Relaxed structures: Sn2HfTiO6

A uniaxial stress strained Sn2HfTiO6 along [001]. Positive strain is tensile. Indices refer to the conventional cell of the ordered crystal (Amm2). The atoms and the rest of the lattice relaxed, so that the only stress is the imposed one.

Sn2HfTiO6 (Amm2), -2.4% uniaxial strain along [001], relaxed in PBEsol (VASP):
{"group": "Amm2", "cell": {"a": 7.864, "b": 5.766, "c": 5.785}, "sites": [["Hf", "2a", 0, 0, 0.511], ["O", "4c", 0.2608, 0, 0.4535], ["O", "4d", 0, 0.2281, 0.2215], ["O", "4e", 0.5, 0.24, 0.2104], ["Sn", "4c", 0.2587, 0, 0.075], ["Ti", "2b", 0.5, 0, 0.5282]]}

Sn2HfTiO6 (Amm2), -1.2% uniaxial strain along [001], relaxed in PBEsol (VASP):
{"group": "Amm2", "cell": {"a": 7.844, "b": 5.749, "c": 5.856}, "sites": [["Hf", "2a", 0, 0, 0.5104], ["O", "4c", 0.2609, 0, 0.4519], ["O", "4d", 0, 0.2295, 0.2219], ["O", "4e", 0.5, 0.2408, 0.2093], ["Sn", "4c", 0.2585, 0, 0.0774], ["Ti", "2b", 0.5, 0, 0.5284]]}

Sn2HfTiO6 (Amm2), +1.2% uniaxial strain along [001], relaxed in PBEsol (VASP):
{"group": "Amm2", "cell": {"a": 7.801, "b": 5.723, "c": 5.998}, "sites": [["Hf", "2a", 0, 0, 0.5099], ["O", "4c", 0.2611, 0, 0.4489], ["O", "4d", 0, 0.2319, 0.2221], ["O", "4e", 0.5, 0.2423, 0.2071], ["Sn", "4c", 0.2579, 0, 0.0824], ["Ti", "2b", 0.5, 0, 0.5289]]}

Sn2HfTiO6 (Amm2), +2.4% uniaxial strain along [001], relaxed in PBEsol (VASP):
{"group": "Amm2", "cell": {"a": 7.777, "b": 5.713, "c": 6.069}, "sites": [["Hf", "2a", 0, 0, 0.51], ["O", "4c", 0.2611, 0, 0.4475], ["O", "4d", 0, 0.233, 0.2219], ["O", "4e", 0.5, 0.243, 0.2059], ["Sn", "4c", 0.2576, 0, 0.0849], ["Ti", "2b", 0.5, 0, 0.5293]]}

Sn2HfTiO6 (Amm2), +2.4% uniaxial strain along [001], other dimensions held, relaxed in PBEsol (VASP):
{"group": "Amm2", "cell": {"a": 7.823, "b": 5.735, "c": 6.069}, "sites": [["Hf", "2a", 0, 0, 0.5095], ["O", "4c", 0.261, 0, 0.4483], ["O", "4d", 0, 0.233, 0.2213], ["O", "4e", 0.5, 0.2433, 0.2051], ["Sn", "4c", 0.2577, 0, 0.086], ["Ti", "2b", 0.5, 0, 0.5292]]}
